IrSnS4 (P2/m)

The starting structure is a calculated one from the Open Quantum Materials Database.

Method
The geometry is from r2SCAN+D3(BJ) (our DFT code, 500 eV cutoff) under symmetry constraints. Values from the hybrid HSE06+D3(BJ) (our DFT code) and rVV10 (our DFT code) follow a separate relaxation.

Computing times, on virtual CPUs of a shared AMD EPYC server
Method | k-points | One run
r2SCAN+D3(BJ) (our DFT code) | 6×10×7 | 59 s on 1 CPU
r2SCAN+D3(BJ) (GPAW) | 6×10×7 | not given
rVV10 (our DFT code) | 6×10×7 | 32 s on 1 CPU
MS0 (VASP) | 6×10×7 | not given
r2SCAN+D3(BJ)-ATM (our DFT code) | 6×10×7 | 40 s on 1 CPU
HSE06+D3(BJ) (our DFT code) | 5×8×6 | 61 s on 2 CPUs
RPA@r2SCAN (VASP) | n/a | not given
One run is the wall time to compute the 6-atom cell from scratch, at fixed geometry with those k-points, plus any analysis of its bands, orbitals and charges, which differs between methods. The RPA's time for a cell covers about twenty starts of its program, on the primitive cell and several k-meshes, which count as one run.

The formation energy's elemental references include the S8 molecule. HSE06+D3(BJ) (our DFT code): In tests on layered crystals, this functional made a layer's own lattice about 1% too small, and put the layers about 3% too close. HSE06+D3(BJ) tends to make a metal's bands too wide and its moments too large, so a GGA is often nearer to measurement. The density of states is a broadened average over interpolated bands, and can be 20% or more from the value at the Fermi level itself.

Structure
data_IrSnS4
_symmetry_space_group_name_H-M 'P2/m'
_symmetry_Int_Tables_number 10
_cell_length_a 5.033
_cell_length_b 3.619
_cell_length_c 6.332
_cell_angle_alpha 90
_cell_angle_beta 90.38
_cell_angle_gamma 90
loop_
_atom_site_label
_atom_site_fract_x
_atom_site_fract_y
_atom_site_fract_z
S1 0.2456 0 0.3554
S2 0.7304 0.5 0.1942
Sn1 0 0 0
Ir1 0 0.5 0.5

Properties
Property | Method and value
Formation energy (eV/atom) | r2SCAN+D3(BJ) gives −0.544, HSE06+D3(BJ) gives −0.568, rVV10 gives −0.489
Volume per atom (Å³) | r2SCAN+D3(BJ) gives 19.22, HSE06+D3(BJ) gives 18.02, rVV10 gives 20.21
Density of states at E_F (states/eV per atom) | r2SCAN+D3(BJ) gives 0.44, HSE06+D3(BJ) gives 0.25, rVV10 gives 0.51
Highest phonon at Γ (cm⁻¹) | rVV10 gives 336

It has no band gap in r2SCAN+D3(BJ), and the states at the Fermi level are mainly S p and Ir d. It has none in HSE06+D3(BJ) either.

Stability
At 0 K, rVV10 finds no imaginary vibration at the zone centre. The RPA's numerical error is about 5 meV per atom in a crystal with a clear gap and 15 in one without, or at times three times that, so it doesn't resolve smaller differences. In RPA@r2SCAN (VASP), at the r2SCAN+D3(BJ) geometry, this crystal's formation energy from the elements is −0.496 eV/atom.